Computed properties of AsCl2Br (P1)

The starting structure is a calculated one from the Alexandria database (agm005596017).

Method
HSE06+D3: hybrid DFT (VASP), gave the structure
r2SCAN+D3(BJ): meta-GGA DFT (our DFT code), relaxed for itself
PET-OMat-S+D3(BJ): machine-learned potential, relaxed for itself

Computing times, on virtual CPUs of a shared AMD EPYC server
Method | k-points | One run
HSE06+D3 (VASP) | 4×3×3 | not given
r2SCAN+D3(BJ) (our DFT code) | 7×6×5 | 56 s on 1 CPU
r2SCAN (VASP) | 7×6×5 | not given
HLE17 (VASP) | 7×6×5 | not given
M05 (VASP) | 4×3×3 | not given
HSE06+BSE (VASP) | 8×7×6 | not given
PET-OMat-S+D3(BJ) | n/a | under 1 s on 1 CPU
One run is the wall time to compute the 4-atom cell from scratch, at fixed geometry with those k-points, plus any analysis of its bands, orbitals and charges, which differs between methods. Semilocal runs correct the energies, forces and stresses of HSE06+D3 (VASP) for a coarse k-mesh, and a single run's time leaves them out. The time of a method with +BSE in its name includes its semilocal bands and screening, but not the run whose gap it borrows.

The formation energy's elemental references include the Br2 molecule. HSE06+D3 (VASP): In tests on layered crystals, this functional mostly had a layer's own lattice within 1%, but put the layers 2 to 3% too far apart. The HSE06+D3 k-mesh is coarse, which can put its gap about 0.05 eV off.

Properties
Property | Method and value
Band gap (eV) | HSE06+D3 gives 4.15, r2SCAN+D3(BJ) gives 3.06
Formation energy (eV/atom) | r2SCAN+D3(BJ) gives −0.799, PET-OMat-S+D3(BJ) gives −0.870
Volume per atom (Å³) | HSE06+D3 gives 36.33, r2SCAN+D3(BJ) gives 32.12, PET-OMat-S+D3(BJ) gives 31.34
Bulk modulus (GPa) | PET-OMat-S+D3(BJ) gives 6
Harmonic-mean electron mass (m_e) | r2SCAN+D3(BJ) gives 0.546

In HSE06+D3 the gap is direct. r2SCAN in the program VASP disagrees on the harmonic-mean electron mass, giving 0.771 m_e. LDA in the program GPAW has no result, as it relaxes the crystal to another structure. Local-orbital LDA in the program CP2K has no result, as it relaxes the crystal to another structure. Excitons were added by the Bethe-Salpeter equation (HSE06+BSE, in VASP), on r2SCAN bands moved rigidly to the gap of HSE06+D3. In tests, such excitons' binding energies lay 10 to 90% above those of published calculations. The ions are held still. In a polar crystal their screening weakens the real binding, at times severalfold if it is well under 1 eV. HSE06's gap is often 1 to 3 eV too narrow in a wide-gap crystal, and about 1 eV in a thin film, which puts the excitons too low by as much, and an index up to 15% too high. In HSE06+BSE, the lowest direct exciton's binding energy is 1.64 eV and the lowest bright exciton's energy is 2.50 eV. The binding energy counts from the smallest direct gap, and that exciton is bright.

Stability
At 0 K, HSE06+D3 finds no imaginary vibration at the zone centre, though rVV10 in the program VASP finds almost no stiffness against one strain.

Structure
{"space_group": "P1 (No. 1)", "abc_angstrom": [4.637, 5.745, 6.499], "angles": [109.44, 110.33, 99.33], "sites": [["Cl", "1a", 0.1278, 0.8924, 0.7], ["Cl", "1a", 0.4743, 0.1717, 0.3027], ["As", "1a", 0.994, 0.0024, 0.0004], ["Br", "1a", 0.844, 0.5959, 0.005]]}